Hexagonal Cu2TeSe from first principles

Cu2TeSe was derived from Cu2SSe (P-6m2; itself made from CuS by substitution) by replacing S by Te.

How was it computed?
VASP relaxed the cell in PBEsol, with PBE PAW potentials (Cu, Se, Te), a 520 eV cutoff, Gaussian smearing of 0.1 eV. A copy was also relaxed with the machine-learned potential MACE-MPA-0.

Computing times, on virtual CPUs of a shared server
Method | k-points | One run
PBEsol (VASP) | 9×9×2 | not given
r2SCAN (GPAW) | 9×9×2 | 4.6 min on 8 CPUs
HSE06 (VASP) | 5×5×1 | not given
MACE-MPA-0 | n/a | under 1 s on 1 CPU
One run is the wall time to compute the 12-atom cell from scratch, at fixed geometry with those k-points, plus any analysis of its bands, orbitals and charges, which differs between methods.

A machine-learned potential finds that this structure, once disturbed, distorts and gains at least 38 meV per atom. The density of states is a broadened average over interpolated bands, and can be 20% or more from the value at the Fermi level itself.

What does the calculation predict?
Property | Method and value
Formation energy (eV/atom) | PBEsol gives −0.017, MACE-MPA-0 gives −0.063
Volume per atom (Å³) | PBEsol gives 21.90, MACE-MPA-0 gives 23.11
Density of states within 0.4 eV of E_F (states/eV per atom) | PBEsol gives 0.35

It has no band gap in PBEsol.

What is known of its stability?
At 0 K, MACE-MPA-0 finds it unstable, with imaginary vibration at the zone centre (down to 76i cm⁻¹).

Where are the atoms?
The crystal is hexagonal, P-6m2 (No. 187), with a = 4.120 Å, c = 17.876 Å. Its sites are Te 2g (0, 0, 0.1868), 1c (1/3, 2/3, 0); Cu 2h (1/3, 2/3, 0.1452), 2i (2/3, 1/3, 0.3638), 1e (2/3, 1/3, 0), 1d (1/3, 2/3, 1/2); Se 2g (0, 0, 0.3314), 1f (2/3, 1/3, 1/2).